Relaxed structures: AsSbSe3

One point defect at a time was put into AsSbSe3: Se-on-Sb antisite; As vacancy; Se interstitial. The perfect cell has 40 atoms. Its lattice was held, and the atoms relaxed.

A neutral Se-on-Sb antisite in AsSbSe3 (Pnma), 40-atom cell, relaxed in rVV10:
40
Lattice="0 7.8821 0 0 -3.9411 -10.9609 -12.6739 0 0" pbc="T T T"
Sb -10.877 -0.985 -10.564
Se -4.74 -0.985 -10.569
Sb -10.901 2.956 -10.609
Se -4.605 2.956 -10.416
Se -0.574 2.956 -9.352
Se -0.559 -0.985 -9.338
As -5.739 -2.953 -9.243
As -5.739 0.983 -9.243
Se -9.947 -2.956 -8.732
Se -9.947 0.985 -8.732
Se -3.724 0.959 -7.668
Se -3.724 4.952 -7.668
Se -6.941 -0.985 -7.183
As -11.989 0.977 -7.235
As -11.989 4.934 -7.235
Se -6.948 2.956 -7
Se -4.713 -0.985 -6.253
Se -11.06 2.956 -5.859
Se -11.057 -0.985 -5.85
Sb -4.656 2.956 -5.618
Sb -8.139 1.012 -5.061
Se -1.633 0.983 -5.112
Sb -8.139 4.899 -5.061
Se -1.633 4.929 -5.112
Se -5.729 0.923 -3.906
Se -5.729 4.989 -3.906
As -0.674 2.956 -3.766
As -0.688 -0.985 -3.747
Se -9.017 -0.985 -3.194
Se -8.989 2.956 -3.241
Se -2.693 2.956 -2.229
Se -2.709 6.897 -2.212
As -6.867 2.956 -1.77
As -6.991 6.897 -1.73
Se -12.066 0.981 -1.606
Se -12.066 4.93 -1.606
Se -7.893 1.01 -0.408
Sb -1.752 0.986 -0.389
Se -7.893 4.901 -0.408
Sb -1.752 4.926 -0.389

A neutral As vacancy in AsSbSe3 (Pnma), 40-atom cell, spin-polarized, relaxed in rVV10:
39
Lattice="0 7.8821 0 0 -3.9411 -10.9609 -12.6739 0 0" pbc="T T T"
Sb -10.909 -0.97 -10.66
Sb -10.909 2.941 -10.66
Se -4.618 -0.981 -10.369
Se -4.618 2.951 -10.369
Se -0.565 -0.994 -9.369
Se -0.565 2.965 -9.369
As -5.679 0.985 -9.34
Se -9.928 -2.956 -8.836
Se -9.974 0.985 -8.787
Se -3.906 4.926 -7.913
Se -3.629 0.985 -7.649
As -11.965 4.926 -7.315
As -11.98 0.985 -7.241
Se -7.092 -0.998 -7.03
Se -7.092 2.969 -7.03
Sb -4.649 -1.044 -6.024
Sb -4.649 3.015 -6.024
Se -11.044 -0.99 -5.866
Se -11.044 2.961 -5.866
Sb -8.068 0.985 -5.2
Se -1.687 4.926 -5.177
Se -1.661 0.985 -5.087
Sb -8.148 4.926 -4.978
Se -5.71 0.985 -3.931
Se -5.726 4.926 -3.865
As -0.747 -1.014 -3.723
As -0.747 2.984 -3.723
Se -8.972 -0.951 -3.096
Se -8.972 2.921 -3.096
Se -2.786 2.958 -2.199
Se -2.786 6.894 -2.199
As -6.873 2.943 -1.776
As -6.873 6.91 -1.776
Se -12.138 0.985 -1.65
Se -12.168 4.926 -1.64
Sb -1.912 4.926 -0.381
Sb -1.783 0.985 -0.33
Se -7.791 4.926 -0.328
Se -7.431 0.985 -0.179

A neutral Se interstitial in AsSbSe3 (Pnma), 40-atom cell, relaxed in rVV10:
41
Lattice="0 7.8821 0 0 -3.9411 -10.9609 -12.6739 0 0" pbc="T T T"
Sb -11.046 -0.863 -10.85
Sb -11.008 3.198 -10.705
Se -4.771 2.8 -10.555
Se -4.776 -1.17 -10.503
Se -0.693 -0.771 -9.519
Se -0.711 3.193 -9.514
As -5.729 -3.107 -9.117
As -5.709 0.857 -9.104
Se -10.05 1.07 -9.081
Se -10.178 -2.761 -8.822
Se -3.604 0.82 -7.711
Se -3.63 4.761 -7.713
As -12.049 1.166 -7.5
As -12.206 -2.538 -7.235
Se -6.921 -1.161 -7.127
Se -6.825 2.766 -7.067
Se -10.189 2.539 -6.572
Se -11.164 -0.648 -6.076
Sb -4.549 -1.194 -5.857
Sb -4.457 2.749 -5.844
Se -1.534 1.279 -5.204
Se -11.233 4.185 -5.194
Se -1.767 5.219 -5.083
Sb -7.966 0.837 -5.031
Sb -8.033 4.81 -5.003
As -0.782 -0.707 -3.751
Se -5.597 0.818 -3.785
Se -5.651 4.789 -3.81
As -0.874 3.201 -3.59
Se -9.031 -1.145 -3.248
Se -8.944 2.773 -3.236
Se -2.815 -0.759 -2.296
Se -2.955 3.166 -2.235
Se -12.291 1.201 -1.774
As -6.944 6.739 -1.753
As -6.889 2.763 -1.729
Se -12.219 5.13 -1.692
Sb -1.991 1.217 -0.46
Se -7.943 0.822 -0.375
Se -7.893 4.745 -0.412
Sb -1.885 5.194 -0.36
